Relaxed structures: TaNbCN

Biaxial strain was applied to TaNbCN in the (11-20) plane. Positive strain is tensile. The atoms and the rest of the lattice relaxed, so that the only stress is the imposed one.

TaNbCN (P-6), relaxed in PW91 (VASP):
{"group": "P-6", "cell": {"a": 5.305, "c": 5.942}, "sites": [["C", "3j", 0.0017, 0.4011, 0], ["N", "3k", 0.0054, 0.3874, 0.5], ["Nb", "1a", 0, 0, 0], ["Nb", "2i", "2/3", "1/3", 0.2455], ["Ta", "1b", 0, 0, 0.5], ["Ta", "2h", "1/3", "2/3", 0.2466]]}

TaNbCN (P-6), -0.75% biaxial strain in the (11-20) plane, relaxed in PBE (Quantum ESPRESSO):
{"group": "Pm", "cell": {"a": 5.256, "b": 5.876, "c": 5.256, "beta": 119.33}, "sites": [["C", "1a", 0.3997, 0, 0.3998], ["C", "1a", 0.5991, 0, 0.9986], ["C", "1a", 0.9987, 0, 0.5991], ["N", "1b", 0.0023, 0.5, 0.6147], ["N", "1b", 0.3853, 0.5, 0.3883], ["N", "1b", 0.6115, 0.5, 0.9961], ["Nb", "1a", 0.0022, 0, 0.0021], ["Nb", "2c", 0.6668, 0.246, 0.3329], ["Ta", "1b", 0.0014, 0.5, 0.0015], ["Ta", "2c", 0.333, 0.2468, 0.667]]}

TaNbCN (P-6), +0.75% biaxial strain in the (11-20) plane, relaxed in PBE (Quantum ESPRESSO):
{"group": "Pm", "cell": {"a": 5.247, "b": 5.965, "c": 5.3, "beta": 119.67}, "sites": [["C", "1a", 0.001, 0, 0.4008], ["C", "1a", 0.4011, 0, 0.0002], ["C", "1a", 0.6005, 0, 0.599], ["N", "1b", 0.3879, 0.5, 0.0034], ["N", "1b", 0.6154, 0.5, 0.6116], ["N", "1b", 0.9974, 0.5, 0.3851], ["Nb", "1a", 0.9979, 0, 0], ["Nb", "2c", 0.3337, 0.2454, 0.6671], ["Ta", "1b", 0.9986, 0.5, 0], ["Ta", "2c", 0.6664, 0.2464, 0.3328]]}

TaNbCN (P-6), +1.5% biaxial strain in the (11-20) plane, relaxed in PBE (Quantum ESPRESSO):
{"group": "Pm", "cell": {"a": 5.216, "b": 6.009, "c": 5.322, "beta": 119.34}, "sites": [["C", "1a", 0.0022, 0, 0.4014], ["C", "1a", 0.4017, 0, 0.0003], ["C", "1a", 0.6013, 0, 0.5984], ["N", "1b", 0.3877, 0.5, 0.0036], ["N", "1b", 0.6158, 0.5, 0.6114], ["N", "1b", 0.9979, 0.5, 0.3851], ["Nb", "1a", 0.9957, 0, 0.0001], ["Nb", "2c", 0.334, 0.245, 0.6675], ["Ta", "1b", 0.9972, 0.5, 0.9999], ["Ta", "2c", 0.6662, 0.2462, 0.3324]]}

TaNbCN (P-6), +1.5% biaxial strain in the (11-20) plane, relaxed in PW91 (VASP):
{"group": "Pm", "cell": {"a": 5.242, "b": 6.031, "c": 5.349, "beta": 119.33}, "sites": [["C", "1a", 0.0007, 0, 0.4007], ["C", "1a", 0.4024, 0, 0.0018], ["C", "1a", 0.602, 0, 0.5976], ["N", "1b", 0.387, 0.5, 0.0059], ["N", "1b", 0.6187, 0.5, 0.6121], ["N", "1b", 0.9958, 0.5, 0.3822], ["Nb", "1a", 0.9957, 0, 0.0001], ["Nb", "2c", 0.3341, 0.2448, 0.6676], ["Ta", "1b", 0.9971, 0.5, 0.9998], ["Ta", "2c", 0.6663, 0.2462, 0.3324]]}

TaNbCN (P-6), +1.5% biaxial strain in the (11-20) plane, other dimensions held, relaxed in PBE (Quantum ESPRESSO):
{"group": "Pm", "cell": {"a": 5.278, "b": 6.009, "c": 5.338, "beta": 119.63}, "sites": [["C", "1a", 0.3992, 0, 0.4002], ["C", "1a", 0.5999, 0, 0.0004], ["C", "1a", 0.9981, 0, 0.5994], ["N", "1b", 0.3866, 0.5, 0.3836], ["N", "1b", 0.6171, 0.5, 0.0038], ["N", "1b", 0.9958, 0.5, 0.6127], ["Nb", "1a", 0.0024, 0, 0], ["Nb", "2c", 0.3333, 0.2448, 0.6671], ["Ta", "1b", 0.0016, 0.5, 0], ["Ta", "2c", 0.6663, 0.246, 0.3328]]}
